NaInS2 (P3m1)

NaInS2 was modelled from LiInS2 (P3m1) by replacing Li by Na.

PBEsol: plane-wave DFT (VASP), gave the structure
HSE06: hybrid DFT (VASP), relaxed for itself
PET-MAD-S 1.6: machine-learned potential, relaxed for itself

Computing times, on virtual CPUs of a shared AMD EPYC server
Method | k-points | One run
PBEsol (VASP) | 9×9×5 | 48 s on 1 CPU
r2SCAN (VASP) | 9×9×5 | 2.3 min on 2 CPUs
HSE06 (VASP) | 5×5×3 | 94 s on 12 CPUs
HSEsol (VASP) | 5×5×3 | 71 s on 16 CPUs
PET-MAD-S 1.6 | n/a | under 1 s on 1 CPU
One run is the wall time to compute the 4-atom cell from scratch, at fixed geometry with those k-points, plus any analysis of its bands, orbitals and charges, which differs between methods. Semilocal runs correct the energies, forces and stresses of HSE06 (VASP) and HSEsol (VASP) for a coarse k-mesh, and a single run's time leaves them out.

A machine-learned potential finds that this structure, once disturbed, distorts and gains at least 58 meV per atom. The formation energy's elemental references include the S8 molecule. The HSE06 k-mesh is coarse, which can put its gap about 0.05 eV off.

Band gap (eV): PBEsol gives 1.76, HSE06 gives 2.81
Formation energy (eV/atom): PBEsol gives −0.837, HSE06 gives −0.915, PET-MAD-S 1.6 gives −1.060
Volume per atom (Å³): PBEsol gives 22.95, HSE06 gives 23.17, PET-MAD-S 1.6 gives 23.22
Mean static permittivity: PBEsol gives 12.1
Harmonic-mean electron mass (m_e): PBEsol gives 0.196, HSE06 gives 0.218
Harmonic-mean hole mass (m_e): PBEsol gives 0.70

In PBEsol the gap is indirect; the valence edge is mainly S p.

A sample of this composition has been made, with a cell that fits R-3m (quoted by Hossain et al., 2020).

At 0 K, PBEsol finds it unstable against strain, though PBEsol in the program Quantum ESPRESSO finds no imaginary vibration at the zone centre.

data_NaInS2
_symmetry_space_group_name_H-M 'P3m1'
_symmetry_Int_Tables_number 156
_cell_length_a 3.839
_cell_length_b 3.839
_cell_length_c 7.193
_cell_angle_alpha 90
_cell_angle_beta 90
_cell_angle_gamma 120
loop_
_atom_site_label
_atom_site_fract_x
_atom_site_fract_y
_atom_site_fract_z
Na1 0 0 0.9866
S1 0 0 0.6128
S2 0.6667 0.3333 0.2141
In1 0.3333 0.6667 0.4269

Na has 4 S at 2.69 to 2.75 Å; In has 6 S at 2.59 to 2.69 Å.